Relaxed structures: CrB4

In CrB4, one B atom in 24 was replaced by N, O or P. All runs used one cell of 30 atoms, in which the atoms and the lattice relaxed.

N substituting for B in CrB4 (Immm), 1 in 24, relaxed in r2SCAN:
30
Lattice="5.7724 0.0001 -0.0003 2.8859 -0.0296 5.4313 -1.4431 -7.0324 -2.6767" pbc="T T T"
Cr 4.33 -7.018 -2.642
B 0.123 -5.546 -1.922
B 2.764 -5.545 -1.92
B 1.443 -6.058 -0.851
B 1.436 -3.334 -0.868
B 4.335 -3.316 -0.901
N 4.328 -6.193 -0.682
Cr 3.005 -4.73 -0.019
Cr 5.653 -4.736 -0.02
Cr 2.887 -0.001 0.004
B 1.443 -6.169 0.847
B 4.328 -6.187 0.849
B 1.439 -3.248 0.825
B 4.333 -3.203 0.82
B 1.431 -1.358 0.949
B 4.342 -1.355 0.952
B 2.867 -5.647 1.827
B 5.791 -5.648 1.828
B 2.889 -3.753 1.806
B 5.769 -3.749 1.804
B 2.887 -0.874 1.943
B 5.77 -0.833 1.957
Cr 4.334 -2.347 2.748
Cr 7.211 -2.345 2.726
B 2.87 -3.795 3.554
B 5.788 -3.794 3.554
B 5.771 -1.109 3.717
B 2.887 -1 3.663
B 4.304 -1.505 4.667
B 7.24 -1.501 4.667

N substituting for B in CrB4 (Immm), 1 in 24, relaxed in PBEsol:
30
Lattice="5.7165 0 -0.0015 2.8569 -0.024 5.4265 -1.4285 -7.0035 -2.6815" pbc="T T T"
Cr 4.291 -6.992 -2.654
B 0.065 -5.566 -1.881
B 2.806 -5.576 -1.87
B 1.425 -3.333 -0.886
B 4.291 -3.296 -0.907
N 4.281 -6.111 -0.761
B 1.429 -6.031 -0.849
Cr 2.956 -4.696 -0.012
Cr 5.616 -4.703 -0.015
Cr 2.857 -0.005 0.007
B 4.285 -6.171 0.818
B 1.425 -3.221 0.811
B 4.29 -3.177 0.807
B 1.428 -6.132 0.854
B 1.418 -1.35 0.944
B 4.298 -1.344 0.947
B 2.847 -5.603 1.842
B 5.728 -5.602 1.847
B 2.86 -3.724 1.798
B 5.714 -3.72 1.793
B 2.858 -0.874 1.939
B 5.714 -0.836 1.954
Cr 4.295 -2.341 2.738
Cr 7.135 -2.33 2.72
B 2.841 -3.79 3.534
B 5.732 -3.8 3.529
B 5.713 -1.074 3.698
B 2.859 -0.989 3.657
B 4.268 -1.509 4.662
B 7.164 -1.495 4.66

O substituting for B in CrB4 (Immm), 1 in 24, relaxed in r2SCAN:
30
Lattice="5.761 0.0003 0.0012 2.8816 -0.0517 5.4271 -1.4412 -7.1986 -2.6468" pbc="T T T"
B 1.44 -6.223 -0.876
B 4.32 -3.293 -0.736
B 1.441 -3.233 -0.695
O 4.321 -5.939 -0.532
Cr 0.117 -4.771 0.005
Cr 2.762 -4.777 -0.001
Cr 5.762 -0.007 0.054
B 4.324 -6.595 0.687
B 1.441 -6.363 0.836
B 1.438 -1.514 0.886
B 4.324 -1.508 0.893
B 1.447 -3.457 1.015
B 4.314 -3.471 0.963
B 2.859 -5.883 1.788
B 5.781 -5.888 1.785
B 5.762 -1.197 1.89
B 2.881 -0.953 1.88
B 2.902 -4.001 1.964
B 5.736 -4.012 1.97
Cr 4.321 -7.178 2.726
Cr 1.465 -2.476 2.774
Cr 4.299 -2.465 2.761
B 3.183 -5.512 3.382
B 5.458 -5.508 3.376
B 5.764 -1.083 3.565
B 2.879 -1.028 3.617
B 2.879 -3.796 3.707
B 5.762 -3.794 3.709
B 4.311 -1.453 4.59
B 7.213 -1.476 4.594

O substituting for B in CrB4 (Immm), 1 in 24, relaxed in PBEsol:
30
Lattice="5.7098 0.0004 0.0008 2.8556 -0.0498 5.4283 -1.4283 -7.1453 -2.6494" pbc="T T T"
B 1.427 -6.186 -0.871
B 4.282 -3.252 -0.726
B 1.428 -3.207 -0.686
O 4.283 -5.905 -0.59
Cr 2.765 -4.753 0.001
Cr 0.089 -4.747 0.007
Cr 5.709 0 0.049
B 4.284 -6.501 0.688
B 1.428 -6.312 0.835
B 1.429 -1.518 0.876
B 4.282 -1.512 0.883
B 1.433 -3.43 1.017
B 4.277 -3.445 0.973
B 5.717 -5.853 1.777
B 2.847 -5.85 1.779
B 5.711 -1.169 1.88
B 2.855 -0.943 1.881
B 2.873 -3.979 1.978
B 5.689 -3.987 1.983
Cr 4.284 -7.145 2.742
Cr 1.45 -2.461 2.773
Cr 4.261 -2.448 2.764
B 3.143 -5.475 3.383
B 5.42 -5.469 3.378
B 5.712 -1.057 3.559
B 2.854 -1.014 3.617
B 2.853 -3.76 3.712
B 5.711 -3.755 3.715
B 7.144 -1.453 4.589
B 4.278 -1.434 4.586

P substituting for B in CrB4 (Immm), 1 in 24, relaxed in r2SCAN:
30
Lattice="5.82 0.0002 -0.0001 2.9099 0.0164 5.4817 -1.4552 -7.1381 -2.762" pbc="T T T"
B 0.098 -5.598 -1.952
B 2.813 -5.599 -1.953
B 1.455 -6.22 -0.893
P 4.365 -6.227 -0.871
B 4.363 -3.253 -0.795
B 1.457 -3.223 -0.789
Cr 0.058 -4.741 0.008
Cr 2.852 -4.745 0.009
B 1.454 -6.185 0.839
B 1.473 -1.524 0.779
B 4.346 -1.525 0.781
B 1.46 -3.376 0.943
B 4.359 -3.388 0.932
B 4.365 -6.108 0.977
B 2.886 -5.721 1.837
B 5.843 -5.721 1.836
B 5.82 -1.122 1.759
B 2.91 -0.973 1.805
B 5.822 -3.851 1.94
B 2.908 -3.846 1.938
Cr 4.373 -2.365 2.733
Cr 7.267 -2.369 2.74
B 2.909 -0.912 3.543
B 5.821 -0.909 3.543
B 2.917 -3.718 3.684
B 5.813 -3.72 3.684
B 4.37 -1.36 4.534
B 7.269 -1.368 4.539
Cr 2.907 -0.018 5.436
Cr 5.823 0.017 5.47

P substituting for B in CrB4 (Immm), 1 in 24, relaxed in PBEsol:
30
Lattice="5.7839 0.0002 -0.0001 2.8918 0.0172 5.4841 -1.4461 -7.0947 -2.7643" pbc="T T T"
B 0.1 -5.555 -1.96
B 2.792 -5.555 -1.962
B 1.446 -6.185 -0.895
P 4.338 -6.192 -0.873
B 1.449 -3.195 -0.781
B 4.336 -3.228 -0.788
Cr 0.056 -4.711 0.008
Cr 2.836 -4.716 0.008
B 1.445 -6.15 0.834
B 1.467 -1.521 0.773
B 4.316 -1.523 0.776
B 1.451 -3.361 0.95
B 4.332 -3.375 0.939
B 4.338 -6.066 0.975
B 2.864 -5.691 1.834
B 5.811 -5.691 1.834
B 5.784 -1.124 1.755
B 2.892 -0.968 1.804
B 2.89 -3.829 1.948
B 5.786 -3.835 1.951
Cr 4.341 -7.076 2.707
Cr 4.344 -2.351 2.734
Cr 7.224 -2.355 2.741
B 2.89 -0.907 3.542
B 5.785 -0.894 3.535
B 2.899 -3.687 3.691
B 5.777 -3.689 3.692
B 7.222 -1.354 4.538
B 4.345 -1.343 4.532
Cr 2.889 -0.016 5.438
